Relaxed structures: NiTeO2

In NiTeO2, one Ni atom in 8 (4-fold site) was replaced by Ir, Pt or Au. All runs used one cell of 32 atoms, in which the atoms and the lattice relaxed.

Au substituting for Ni (4-fold site) in NiTeO2 (P1), 1 in 8, spin-polarized, relaxed in PBEsol:
32
Lattice="-4.9932 -1.2342 -4.6704 4.8418 2.9015 -5.1251 9.5793 -6.4119 -0.2903" pbc="T T T"
O 9.499 -3.718 -8.551
O 5.094 -3.253 -8.409
Ni 0.597 1.189 -7.281
Te 3.243 -3.259 -7.158
Ni 5.6 -4.542 -7.057
Au 7.968 -0.993 -6.948
Te 7.957 -3.589 -6.61
O 11.256 -4.276 -6.38
O 0.815 -0.216 -6.074
O 4.879 -0.664 -5.955
O 5.717 -5.921 -5.68
O 1.589 -3.118 -5.734
O 6.311 -3.405 -5.365
Ni 10.456 -3.108 -5.172
Ni 4.428 -2.332 -5.243
Ni 0.121 -1.887 -5.22
Ni -4.707 -1.231 -4.805
Te 6.079 0.036 -4.569
Te 1.81 0.443 -4.498
Te 1.371 -4.487 -4.331
O 4.057 -3.965 -4.344
Te 5.709 -4.9 -4.022
O 10.31 -4.543 -4.022
O -0.163 -3.348 -3.892
O 4.773 1.391 -3.932
O 5.04 -1.497 -3.618
O 0.533 -0.784 -3.615
Ni 0.406 -2.328 -2.3
Te 3.445 -1.342 -2.22
Te -1.337 -0.408 -2.107
O 5.839 -4.499 -1.045
O 1.432 -1.386 -0.915

Au substituting for Ni (4-fold site) in NiTeO2 (P1), 1 in 8, spin-polarized, relaxed in r2SCAN:
32
Lattice="-5.3591 -1.2455 -4.8758 4.9534 2.9487 -5.096 9.9839 -6.3454 -0.0183" pbc="T T T"
O -0.396 0.171 -8.646
O 9.835 -3.601 -8.386
O 5.046 -3.147 -8.424
Ni 0.482 1.246 -7.352
Ni 5.587 -4.533 -7.086
Te 3.149 -3.131 -7.143
Au 8.244 -0.879 -6.834
Te 8.02 -3.469 -6.593
O 11.603 -4.143 -6.224
O 0.733 -0.147 -6.128
O 4.988 -0.635 -5.877
O 5.752 -5.921 -5.651
O 1.588 -3.042 -5.663
O 6.241 -3.372 -5.482
Ni 0.001 -1.876 -5.269
Ni 4.551 -2.351 -5.176
Ni 10.826 -2.99 -4.978
Te 6.189 0.119 -4.551
Te 1.735 0.456 -4.581
Te 1.224 -4.496 -4.323
O 4.156 -3.996 -4.259
Te 5.815 -4.887 -4.036
O 10.663 -4.476 -3.863
O -0.26 -3.346 -3.897
O 0.655 -0.835 -3.682
O 5.21 -1.483 -3.517
Ni 0.261 -2.264 -2.28
Te 3.656 -1.283 -2.175
Te -1.527 -0.32 -2.087
O 6.042 -4.4 -0.867
O 1.384 -1.403 -0.869
Ni 0.216 -0.011 -0.115
